Relaxed structures: InAlPBi

In InAlPBi, one Bi atom in 8 (next to 1 Al and 3 In) was replaced by Ge, Se or Te. All runs used one cell of 32 atoms, in which the atoms and the lattice relaxed.

InAlPBi (Pm), relaxed in r2SCAN:
{"group": "Pm", "cell": {"a": 6.164, "b": 4.294, "c": 8.612, "beta": 90.12}, "sites": [["Al", "1a", 0.9633, 0, 0.4967], ["Al", "1b", 0.5342, 0.5, 0.2607], ["Bi", "1b", 0.2295, 0.5, 0.4856], ["Bi", "1b", 0.2722, 0.5, 0.0102], ["In", "1a", 0.9702, 0, 0.0066], ["In", "1b", 0.5295, 0.5, 0.737], ["P", "1a", 0.7352, 0, 0.2654], ["P", "1a", 0.7659, 0, 0.7378]]}

InAlPBi (Pm), relaxed in PBE:
{"group": "Pm", "cell": {"a": 6.234, "b": 4.332, "c": 8.689, "beta": 90.15}, "sites": [["Al", "1a", 0.9616, 0, 0.4968], ["Al", "1b", 0.5351, 0.5, 0.2614], ["Bi", "1b", 0.2282, 0.5, 0.4847], ["Bi", "1b", 0.2736, 0.5, 0.0104], ["In", "1a", 0.9703, 0, 0.0072], ["In", "1b", 0.5302, 0.5, 0.7358], ["P", "1a", 0.7347, 0, 0.2661], ["P", "1a", 0.7662, 0, 0.7376]]}

Ge substituting for Bi (next to 1 Al and 3 In) in InAlPBi (Pm), 1 in 8, relaxed in r2SCAN:
32
Lattice="-6.1928 -8.4591 -0.0061 -6.1928 8.4591 -0.0061 6.184 0 -8.5216" pbc="T T T"
In -3.075 -2.115 -6.479
In -2.898 -6.368 -6.296
P -1.506 -4.198 -6.296
P -7.604 -0.016 -6.312
P -1.506 -0.031 -6.296
In -2.898 2.139 -6.296
P -1.411 4.245 -6.306
In -2.903 6.344 -6.271
Al -0.248 -4.212 -4.249
Bi -4.754 -2.115 -4.167
Al -6.434 -0.018 -4.217
Al -0.248 -0.017 -4.249
Al -0.241 4.247 -4.211
Bi 1.427 -2.115 -4.124
Bi -4.773 2.118 -4.141
Bi 1.42 2.112 -4.135
Al -2.859 -2.115 -2.252
P -7.868 -0.01 -2.251
P -1.606 -4.215 -2.242
P -1.606 -0.014 -2.242
Al -9.059 2.135 -2.22
Al -2.866 2.095 -2.214
P -1.675 4.24 -2.245
Al -9.185 -2.115 -2.097
Ge -10.67 -2.115 -0.143
Bi -4.504 -2.115 -0.1
Bi -10.715 2.096 -0.098
Bi -4.522 2.133 -0.092
In -6.255 4.424 -0.063
In -6.255 8.264 -0.063
In -6.428 -4.239 -0.048
In -6.428 0.01 -0.048

Ge substituting for Bi (next to 1 Al and 3 In) in InAlPBi (Pm), 1 in 8, relaxed in PBE:
32
Lattice="-6.2781 -8.5312 -0.0078 -6.2781 8.5312 -0.0078 6.2669 0 -8.5839" pbc="T T T"
In -3.113 -2.133 -6.515
P -7.708 -0.017 -6.358
In -2.932 -6.425 -6.334
P -1.529 -4.234 -6.342
P -1.529 -0.032 -6.342
In -2.932 2.159 -6.334
P -1.43 4.283 -6.35
In -2.937 6.398 -6.307
Al -0.263 -4.248 -4.283
Al -0.263 -0.017 -4.283
Bi -4.83 -2.133 -4.187
Al -6.533 -0.018 -4.248
Bi -4.85 2.136 -4.165
Bi 1.428 2.129 -4.157
Al -0.255 4.284 -4.24
Bi 1.435 -2.133 -4.146
P -1.631 -4.251 -2.268
Al -2.889 -2.133 -2.276
P -7.98 -0.01 -2.276
P -1.631 -0.015 -2.268
P -1.702 4.276 -2.268
Al -2.897 2.112 -2.239
Al -9.175 2.154 -2.247
Al -9.3 -2.133 -2.124
Ge -10.808 -2.133 -0.151
In -6.519 -4.273 -0.055
Bi -4.556 -2.133 -0.105
In -6.519 0.008 -0.055
Bi -10.856 2.115 -0.105
Bi -4.578 2.151 -0.097
In -6.346 4.463 -0.07
In -6.346 8.334 -0.07

Se substituting for Bi (next to 1 Al and 3 In) in InAlPBi (Pm), 1 in 8, relaxed in r2SCAN:
32
Lattice="-6.1937 -8.4264 -0.0124 -6.1937 8.4264 -0.0124 6.1762 0 -8.5578" pbc="T T T"
In -2.959 -6.304 -6.405
In -2.803 -2.107 -6.351
In -2.959 2.091 -6.405
P -1.403 -4.243 -6.348
P -7.702 -0.025 -6.317
P -1.403 0.03 -6.348
P -1.508 4.238 -6.305
In -3.024 6.32 -6.208
Bi -4.785 -2.107 -4.293
Al -6.452 0.013 -4.281
Al -0.259 4.2 -4.268
Al -0.247 -4.24 -4.246
Al -0.247 0.027 -4.246
Bi -4.747 2.098 -4.189
Bi 1.447 2.116 -4.176
Bi -4.811 6.32 -3.991
P -1.687 -4.206 -2.306
Al -2.946 -2.107 -2.296
P -7.809 -0.005 -2.273
P -1.687 -0.008 -2.306
P -1.615 4.218 -2.26
Al -9.103 2.077 -2.221
Al -2.909 2.136 -2.209
Al -9.038 -2.107 -2.121
In -6.306 -4.304 -0.089
Se -10.32 -2.107 -0.082
Bi -4.493 -2.107 -0.081
In -0.287 -0.419 -0.058
In -6.306 0.091 -0.089
Bi -10.811 1.824 -0.138
Bi -4.617 2.389 -0.126
In -6.481 4.632 -0.071

Se substituting for Bi (next to 1 Al and 3 In) in InAlPBi (Pm), 1 in 8, relaxed in PBE:
32
Lattice="-6.2272 -8.6087 -0.0131 -6.2272 8.6087 -0.0131 6.2088 0 -8.6416" pbc="T T T"
In -2.937 -2.152 -6.452
In -2.929 -6.471 -6.361
P -1.473 -4.306 -6.42
P -7.687 -0.032 -6.392
P -1.473 0.002 -6.42
In -2.929 2.167 -6.361
P -1.459 4.336 -6.379
In -2.964 6.457 -6.344
Al -0.265 -4.294 -4.321
Bi -4.813 -2.152 -4.264
Al -6.509 -0.017 -4.292
Al -0.265 -0.011 -4.321
Al -0.282 4.321 -4.279
Bi -4.835 2.146 -4.195
Bi 1.392 2.158 -4.182
Bi 1.407 -2.152 -4.128
P -1.649 -4.282 -2.322
Al -2.897 -2.152 -2.3
P -7.915 -0.019 -2.289
P -1.649 -0.022 -2.322
Al -9.11 2.153 -2.29
Al -2.882 2.151 -2.277
P -1.688 4.324 -2.276
Al -9.193 -2.152 -2.145
In -6.407 -4.337 -0.093
Se -10.653 -2.152 -0.124
Bi -4.525 -2.152 -0.108
In -0.152 -0.08 -0.072
In -6.407 0.033 -0.093
Bi -10.732 2.103 -0.112
Bi -4.505 2.201 -0.099
In -6.379 4.384 -0.085

Te substituting for Bi (next to 1 Al and 3 In) in InAlPBi (Pm), 1 in 8, relaxed in r2SCAN:
32
Lattice="-6.147 -8.571 -0.007 -6.147 8.571 -0.007 6.1372 0 -8.6517" pbc="T T T"
In -2.9 -6.431 -6.368
P -1.434 -4.292 -6.405
P -7.592 -0.016 -6.382
P -1.434 0.006 -6.405
In -2.9 2.145 -6.368
P -1.445 4.301 -6.375
In -2.919 6.428 -6.373
In -2.852 -2.143 -6.335
Al -0.244 -4.284 -4.312
Al -6.402 -0.003 -4.3
Al -0.244 -0.001 -4.312
Al -0.255 4.289 -4.293
Bi -4.75 -2.143 -4.222
Bi 1.399 -2.143 -4.179
Bi -4.751 2.139 -4.203
Bi 1.396 2.147 -4.196
P -1.626 -4.273 -2.323
Al -9.008 -2.143 -2.261
Al -2.859 -2.143 -2.274
P -7.783 -0.01 -2.301
P -1.626 -0.012 -2.323
Al -8.996 2.138 -2.283
Al -2.849 2.148 -2.276
P -1.636 4.296 -2.294
In -6.328 -4.3 -0.079
Te -10.589 -2.143 -0.091
Bi -4.465 -2.143 -0.102
In -6.328 0.015 -0.079
In -0.232 0.051 -0.061
Bi -10.587 2.127 -0.105
Bi -4.44 2.159 -0.098
In -6.379 4.235 -0.068

Te substituting for Bi (next to 1 Al and 3 In) in InAlPBi (Pm), 1 in 8, relaxed in PBE:
32
Lattice="-6.2248 -8.6641 -0.0031 -6.2248 8.6641 -0.0031 6.2203 0 -8.7082" pbc="T T T"
In -2.928 -6.5 -6.393
P -1.452 -4.339 -6.44
In -2.884 -2.166 -6.368
P -7.686 -0.015 -6.418
P -1.452 0.006 -6.44
In -2.928 2.168 -6.393
P -1.461 4.347 -6.415
In -2.943 6.498 -6.403
Al -0.252 -4.33 -4.335
Al -6.489 -0.005 -4.321
Al -0.252 -0.002 -4.335
Al -0.264 4.337 -4.318
Bi -4.817 -2.166 -4.238
Bi 1.409 -2.166 -4.204
Bi -4.821 2.162 -4.217
Bi 1.404 2.17 -4.213
P -1.649 -4.319 -2.337
Al -9.119 -2.166 -2.274
Al -2.883 -2.166 -2.293
P -7.887 -0.011 -2.315
P -1.649 -0.013 -2.337
Al -9.097 2.162 -2.298
Al -2.872 2.17 -2.295
P -1.663 4.343 -2.312
In -6.409 -4.343 -0.077
Te -10.719 -2.166 -0.093
Bi -4.517 -2.166 -0.106
In -6.409 0.011 -0.077
In -0.218 0.059 -0.063
Bi -10.713 2.163 -0.104
Bi -4.488 2.169 -0.101
In -6.442 4.273 -0.066
